Relaxed structures: Sc6AlN7

The amount of Hf in Sc6AlN7 was varied, by putting it in place of one Sc atom (site 2 of 3) in cells of 28 and 14 atoms. In each cell the atoms and the lattice relaxed.

Sc6AlN7 (Immm), relaxed in r2SCAN:
{"group": "Immm", "cell": {"a": 3.133, "b": 4.47, "c": 21.936}, "sites": [["Al", "2c", 0, 0, 0.5], ["N", "2b", 0, 0.5, 0.5], ["N", "4j", 0, 0.5, 0.0655], ["N", "4j", 0, 0.5, 0.2129], ["N", "4j", 0, 0.5, 0.3582], ["Sc", "4i", 0, 0, 0.0689], ["Sc", "4i", 0, 0, 0.2138], ["Sc", "4i", 0, 0, 0.3598]]}

Sc6AlN7 (Immm), relaxed in PBEsol:
{"group": "Immm", "cell": {"a": 3.116, "b": 4.442, "c": 21.8}, "sites": [["Al", "2c", 0, 0, 0.5], ["N", "2b", 0, 0.5, 0.5], ["N", "4j", 0, 0.5, 0.0659], ["N", "4j", 0, 0.5, 0.213], ["N", "4j", 0, 0.5, 0.3582], ["Sc", "4i", 0, 0, 0.0692], ["Sc", "4i", 0, 0, 0.2139], ["Sc", "4i", 0, 0, 0.3597]]}

Hf substituting for Sc (site 2 of 3) in Sc6AlN7 (Immm), 8.33% Hf, relaxed in r2SCAN:
28
Lattice="3.1334 4.4737 0 -3.1331 4.4735 0 -1.5667 -2.2368 10.9686" pbc="T T T"
Al -1.567 2.237 0.035
Al 1.567 2.237 0.031
N -0.005 2.237 1.413
N 0.005 6.711 1.413
Sc 0 0 1.524
Sc 0 4.474 1.522
Sc -1.567 2.237 3.085
Sc 1.567 2.237 3.086
N -1.567 4.474 3.111
N 1.568 4.473 3.111
Sc 0 0 4.681
N 0 2.234 4.67
Sc 0 4.474 4.666
N 0 6.713 4.67
N -1.583 0 6.327
Sc -1.567 2.237 6.257
Sc 1.567 2.237 6.257
N -1.55 4.473 6.327
Sc 0 0 7.888
N -3.133 2.209 7.864
N 0 2.265 7.864
Hf 0 4.474 7.878
N -1.587 0 9.506
Sc -1.567 2.237 9.469
Sc 1.567 2.237 9.469
N -1.546 4.474 9.506
N 0 2.218 10.967
N -3.133 2.255 10.967

Hf substituting for Sc (site 2 of 3) in Sc6AlN7 (Immm), 8.33% Hf, relaxed in PBEsol:
28
Lattice="3.1166 4.4463 0 -3.1161 4.446 0 -1.5583 -2.2232 10.9009" pbc="T T T"
Al -1.558 2.223 0.036
Al 1.558 2.223 0.027
N -0.003 2.223 1.416
N 0.004 6.669 1.416
Sc 0 0 1.519
Sc 0 4.446 1.517
Sc -1.558 2.223 3.067
Sc 1.558 2.223 3.066
N -1.559 4.447 3.091
N 1.559 4.446 3.091
N 0 2.221 4.644
Sc 0 4.446 4.639
N 0 6.672 4.644
Sc 0 0 4.654
Sc -1.558 2.223 6.217
Sc 1.558 2.223 6.218
N -1.572 0 6.282
N -1.544 4.446 6.282
Sc 0 0 7.837
N -3.116 2.2 7.815
N 0 2.246 7.815
Hf 0 4.446 7.828
N -1.574 0 9.443
Sc -1.558 2.223 9.405
Sc 1.558 2.223 9.406
N -1.542 4.446 9.443
N -3.116 2.236 10.899
N 0 2.21 10.899

Hf substituting for Sc (site 2 of 3) in Sc6AlN7 (Immm), 16.7% Hf, relaxed in r2SCAN:
14
Lattice="-3.1388 0 0 0 4.4601 0 1.5694 -2.2301 -10.9968" pbc="T T T"
Al 0 0 -10.931
N -1.569 0 -9.595
Sc -1.569 2.23 -9.458
Sc 0 0 -7.887
N 0 2.23 -7.887
N -1.569 0 -6.321
Sc -1.569 2.23 -6.315
Sc 0 0 -4.74
N 0 2.23 -4.647
N -1.569 0 -3.11
Hf -1.569 2.23 -3.107
Sc 0 0 -1.491
N 0 2.23 -1.488
N -1.569 0 -0.003

Hf substituting for Sc (site 2 of 3) in Sc6AlN7 (Immm), 16.7% Hf, relaxed in PBEsol:
14
Lattice="-3.1215 0 0 0 4.4349 0 1.5608 -2.2174 -10.9275" pbc="T T T"
Al 0 0 -10.866
N -1.561 0 -9.52
Sc -1.561 2.217 -9.394
Sc 0 0 -7.84
N 0 2.217 -7.836
N -1.561 0 -6.279
Sc -1.561 2.217 -6.274
Sc 0 0 -4.71
N 0 2.217 -4.627
N -1.561 0 -3.092
Hf -1.561 2.217 -3.089
Sc 0 0 -1.486
N 0 2.217 -1.477
N -1.561 0 -0.003
